Relaxed structures: HfB2

In HfB2, one Hf atom in 8 was replaced by Zr, Mo or Ta. All runs used one cell of 24 atoms, in which the atoms and the lattice relaxed.

HfB2 (P6/mmm), relaxed in LDA+SOC (our DFT code):
{"group": "P6/mmm", "cell": {"a": 3.102, "c": 3.419}, "sites": [["B", "2d", "1/3", "2/3", 0.5], ["Hf", "1a", 0, 0, 0]]}

HfB2 (P6/mmm), relaxed in r2SCAN+SOC (our DFT code):
{"group": "P6/mmm", "cell": {"a": 3.135, "c": 3.477}, "sites": [["B", "2d", "1/3", "2/3", 0.5], ["Hf", "1a", 0, 0, 0]]}

HfB2 (P6/mmm), relaxed in HISS (our DFT code):
{"group": "P6/mmm", "cell": {"a": 3.126, "c": 3.465}, "sites": [["B", "2d", "1/3", "2/3", 0.5], ["Hf", "1a", 0, 0, 0]]}

Zr substituting for Hf in HfB2 (P6/mmm), 1 in 8, relaxed in r2SCAN (our DFT code):
{"group": "P6/mmm", "cell": {"a": 6.28, "c": 6.979}, "sites": [["B", "4h", "1/3", "2/3", 0.2506], ["B", "12o", 0.167, 0.3341, 0.2511], ["Hf", "1b", 0, 0, 0.5], ["Hf", "3f", 0, 0.5, 0], ["Hf", "3g", 0, 0.5, 0.5], ["Zr", "1a", 0, 0, 0]]}

Zr substituting for Hf in HfB2 (P6/mmm), 1 in 8, relaxed in PBEsol (VASP):
{"group": "P6/mmm", "cell": {"a": 6.26, "c": 6.914}, "sites": [["B", "4h", "1/3", "2/3", 0.2505], ["B", "12o", 0.167, 0.334, 0.251], ["Hf", "1b", 0, 0, 0.5], ["Hf", "3f", 0, 0.5, 0], ["Hf", "3g", 0, 0.5, 0.5], ["Zr", "1a", 0, 0, 0]]}

Zr substituting for Hf in HfB2 (P6/mmm), 1 in 8, relaxed in LDA+SOC (our DFT code):
{"group": "P6/mmm", "cell": {"a": 6.212, "c": 6.856}, "sites": [["B", "4h", "1/3", "2/3", 0.2505], ["B", "12o", 0.167, 0.3341, 0.2512], ["Hf", "1b", 0, 0, 0.5], ["Hf", "3f", 0, 0.5, 0], ["Hf", "3g", 0, 0.5, 0.5], ["Zr", "1a", 0, 0, 0]]}

Zr substituting for Hf in HfB2 (P6/mmm), 1 in 8, relaxed in r2SCAN+SOC (our DFT code):
{"group": "P6/mmm", "cell": {"a": 6.279, "c": 6.972}, "sites": [["B", "4h", "1/3", "2/3", 0.2506], ["B", "12o", 0.167, 0.3341, 0.2512], ["Hf", "1b", 0, 0, 0.5], ["Hf", "3f", 0, 0.5, 0], ["Hf", "3g", 0, 0.5, 0.5], ["Zr", "1a", 0, 0, 0]]}

Zr substituting for Hf in HfB2 (P6/mmm), 1 in 8, relaxed in HSE06 (our DFT code):
{"group": "P6/mmm", "cell": {"a": 6.278, "c": 6.963}, "sites": [["B", "4h", "1/3", "2/3", 0.2505], ["B", "12o", 0.1669, 0.3339, 0.2508], ["Hf", "1b", 0, 0, 0.5], ["Hf", "3f", 0, 0.5, 0], ["Hf", "3g", 0, 0.5, 0.5], ["Zr", "1a", 0, 0, 0]]}

Zr substituting for Hf in HfB2 (P6/mmm), 1 in 8, relaxed in HISS (our DFT code):
{"group": "P6/mmm", "cell": {"a": 6.259, "c": 6.943}, "sites": [["B", "4h", "1/3", "2/3", 0.2505], ["B", "12o", 0.1669, 0.3339, 0.2509], ["Hf", "1b", 0, 0, 0.5], ["Hf", "3f", 0, 0.5, 0], ["Hf", "3g", 0, 0.5, 0.5], ["Zr", "1a", 0, 0, 0]]}

Mo substituting for Hf in HfB2 (P6/mmm), 1 in 8, relaxed in r2SCAN (our DFT code):
{"group": "P6/mmm", "cell": {"a": 6.244, "c": 6.91}, "sites": [["B", "4h", "1/3", "2/3", 0.2468], ["B", "12o", 0.1658, 0.3317, 0.2487], ["Hf", "1b", 0, 0, 0.5], ["Hf", "3f", 0, 0.5, 0], ["Hf", "3g", 0, 0.5, 0.5], ["Mo", "1a", 0, 0, 0]]}

Mo substituting for Hf in HfB2 (P6/mmm), 1 in 8, relaxed in PBEsol (VASP):
{"group": "P6/mmm", "cell": {"a": 6.227, "c": 6.842}, "sites": [["B", "4h", "1/3", "2/3", 0.247], ["B", "12o", 0.1659, 0.3318, 0.2485], ["Hf", "1b", 0, 0, 0.5], ["Hf", "3f", 0, 0.5, 0], ["Hf", "3g", 0, 0.5, 0.5], ["Mo", "1a", 0, 0, 0]]}

Mo substituting for Hf in HfB2 (P6/mmm), 1 in 8, relaxed in LDA+SOC (our DFT code):
{"group": "P6/mmm", "cell": {"a": 6.182, "c": 6.78}, "sites": [["B", "4h", "1/3", "2/3", 0.247], ["B", "12o", 0.1659, 0.3319, 0.2485], ["Hf", "1b", 0, 0, 0.5], ["Hf", "3f", 0, 0.5, 0], ["Hf", "3g", 0, 0.5, 0.5], ["Mo", "1a", 0, 0, 0]]}

Mo substituting for Hf in HfB2 (P6/mmm), 1 in 8, relaxed in r2SCAN+SOC (our DFT code):
{"group": "P6/mmm", "cell": {"a": 6.243, "c": 6.901}, "sites": [["B", "4h", "1/3", "2/3", 0.2468], ["B", "12o", 0.1659, 0.3317, 0.2487], ["Hf", "1b", 0, 0, 0.5], ["Hf", "3f", 0, 0.5, 0], ["Hf", "3g", 0, 0.5, 0.5], ["Mo", "1a", 0, 0, 0]]}

Mo substituting for Hf in HfB2 (P6/mmm), 1 in 8, relaxed in HSE06 (our DFT code):
{"group": "P6/mmm", "cell": {"a": 6.24, "c": 6.898}, "sites": [["B", "4h", "1/3", "2/3", 0.2466], ["B", "12o", 0.1657, 0.3314, 0.2485], ["Hf", "1b", 0, 0, 0.5], ["Hf", "3f", 0, 0.5, 0], ["Hf", "3g", 0, 0.5, 0.5], ["Mo", "1a", 0, 0, 0]]}

Mo substituting for Hf in HfB2 (P6/mmm), 1 in 8, relaxed in HISS (our DFT code):
{"group": "P6/mmm", "cell": {"a": 6.218, "c": 6.882}, "sites": [["B", "4h", "1/3", "2/3", 0.2465], ["B", "12o", 0.1657, 0.3314, 0.2486], ["Hf", "1b", 0, 0, 0.5], ["Hf", "3f", 0, 0.5, 0], ["Hf", "3g", 0, 0.5, 0.5], ["Mo", "1a", 0, 0, 0]]}

Ta substituting for Hf in HfB2 (P6/mmm), 1 in 8, relaxed in r2SCAN (our DFT code):
{"group": "P6/mmm", "cell": {"a": 6.26, "c": 6.905}, "sites": [["B", "4h", "1/3", "2/3", 0.2481], ["B", "12o", 0.1661, 0.3321, 0.2485], ["Hf", "1b", 0, 0, 0.5], ["Hf", "3f", 0, 0.5, 0], ["Hf", "3g", 0, 0.5, 0.5], ["Ta", "1a", 0, 0, 0]]}

Ta substituting for Hf in HfB2 (P6/mmm), 1 in 8, relaxed in PBEsol (VASP):
{"group": "P6/mmm", "cell": {"a": 6.243, "c": 6.844}, "sites": [["B", "4h", "1/3", "2/3", 0.2483], ["B", "12o", 0.1661, 0.3322, 0.2486], ["Hf", "1b", 0, 0, 0.5], ["Hf", "3f", 0, 0.5, 0], ["Hf", "3g", 0, 0.5, 0.5], ["Ta", "1a", 0, 0, 0]]}

Ta substituting for Hf in HfB2 (P6/mmm), 1 in 8, relaxed in LDA+SOC (our DFT code):
{"group": "P6/mmm", "cell": {"a": 6.196, "c": 6.783}, "sites": [["B", "4h", "1/3", "2/3", 0.2484], ["B", "12o", 0.1661, 0.3322, 0.2486], ["Hf", "1b", 0, 0, 0.5], ["Hf", "3f", 0, 0.5, 0], ["Hf", "3g", 0, 0.5, 0.5], ["Ta", "1a", 0, 0, 0]]}

Ta substituting for Hf in HfB2 (P6/mmm), 1 in 8, relaxed in r2SCAN+SOC (our DFT code):
{"group": "P6/mmm", "cell": {"a": 6.258, "c": 6.898}, "sites": [["B", "4h", "1/3", "2/3", 0.2482], ["B", "12o", 0.1661, 0.3321, 0.2486], ["Hf", "1b", 0, 0, 0.5], ["Hf", "3f", 0, 0.5, 0], ["Hf", "3g", 0, 0.5, 0.5], ["Ta", "1a", 0, 0, 0]]}

Ta substituting for Hf in HfB2 (P6/mmm), 1 in 8, relaxed in HSE06 (our DFT code):
{"group": "P6/mmm", "cell": {"a": 6.257, "c": 6.899}, "sites": [["B", "4h", "1/3", "2/3", 0.2481], ["B", "12o", 0.166, 0.332, 0.2485], ["Hf", "1b", 0, 0, 0.5], ["Hf", "3f", 0, 0.5, 0], ["Hf", "3g", 0, 0.5, 0.5], ["Ta", "1a", 0, 0, 0]]}

Ta substituting for Hf in HfB2 (P6/mmm), 1 in 8, relaxed in HISS (our DFT code):
{"group": "P6/mmm", "cell": {"a": 6.236, "c": 6.88}, "sites": [["B", "4h", "1/3", "2/3", 0.248], ["B", "12o", 0.166, 0.332, 0.2486], ["Hf", "1b", 0, 0, 0.5], ["Hf", "3f", 0, 0.5, 0], ["Hf", "3g", 0, 0.5, 0.5], ["Ta", "1a", 0, 0, 0]]}
